Relaxed structures: KFeSe2

In KFeSe2, every Fe atom was replaced by V, Mn or Co. Each began in the structure of KFeSe2, and the atoms and the lattice relaxed within its symmetry.

KMnSe2 (C2/c), spin-polarized, relaxed in PBEsol (VASP):
{"group": "C2/c", "cell": {"a": 7.502, "b": 10.881, "c": 5.592, "beta": 111.81}, "sites": [["K", "4e", 0, 0.3566, 0.75], ["Mn", "4e", 0, 0.0018, 0.25], ["Se", "8f", 0.2113, 0.1057, 0.6081]]}
